Computed properties of NaAg2BiBrCl5 (P1)

This crystal was derived from NaAg2BiBr6 (R3) by replacing 83.3% of the Br by Cl in an ordered pattern.

Method
We optimised the atoms and lattice with plane-wave r2SCAN in our DFT code. We then ran G0W0@r2SCAN (VASP) on the result. For comparison we relaxed it with PBEsol (our DFT code).

Computing times, on virtual CPUs of a shared AMD EPYC server
Method | k-points | One run
r2SCAN (our DFT code) | 5×5×5 | 3.5 min on 1 CPU
PBEsol (our DFT code) | 5×5×5 | 2.1 min on 1 CPU
r2SCAN+rVV10 (VASP) | 5×5×5 | not given
TM (VASP) | 5×5×5 | not given
HSE06 (our DFT code) | 3×3×3 | 53 s on 2 CPUs
DD-r2SCANH (our DFT code) | 3×3×3 | 86 s on 2 CPUs
G0W0@r2SCAN (VASP) | 2×2×2 | not given
evGW@r2SCAN (VASP) | 2×2×2 | not given
One run is the wall time to compute the 10-atom cell from scratch, at fixed geometry with those k-points, plus any analysis of its bands, orbitals and charges, which differs between methods. One run of DD-r2SCANH (our DFT code) leaves out the run for its permittivity.

The G0W0@r2SCAN gap is rough, as its basis and k-mesh aren't fully converged. Spin-orbit coupling is left out of the properties listed below, though the crystal holds Bi. The formation energy's elemental references include the Br2 molecule.

Structure
data_NaAg2BiBrCl5
_symmetry_space_group_name_H-M 'P1'
_symmetry_Int_Tables_number 1
_cell_length_a 6.986
_cell_length_b 6.992
_cell_length_c 7.394
_cell_angle_alpha 62.47
_cell_angle_beta 89.84
_cell_angle_gamma 60.74
loop_
_atom_site_label
_atom_site_fract_x
_atom_site_fract_y
_atom_site_fract_z
Na1 0.0204 0.9782 0.0119
Cl1 0.7845 0.8073 0.2955
Cl2 0.4108 0.4863 0.3024
Cl3 0.1093 0.1111 0.2988
Br1 0.5882 0.4949 0.8049
Cl4 0.8986 0.8058 0.7916
Cl5 0.2963 0.1162 0.791
Ag1 0.183 0.608 0.593
Ag2 0.7178 0.5736 0.1301
Bi1 0.5043 0.9921 0.5204

Properties
Property | r2SCAN | G0W0@r2SCAN | PBEsol
Band gap (eV) | 3.06 | 4.52 | 2.40
Formation energy (eV/atom) | −1.113 | n/a | −0.939
Volume per atom (Å³) | 26.75 | n/a | 25.94
Mean static permittivity | 11.0 | n/a | 11.8

In r2SCAN the gap is nearly direct; the valence edge is mainly Ag d and Cl p. evGW@r2SCAN tends to overestimate gaps. The self-consistent evGW@r2SCAN in the program VASP gives a band gap of 5.16 eV.

Stability
At 0 K, r2SCAN finds no imaginary vibration at the zone centre.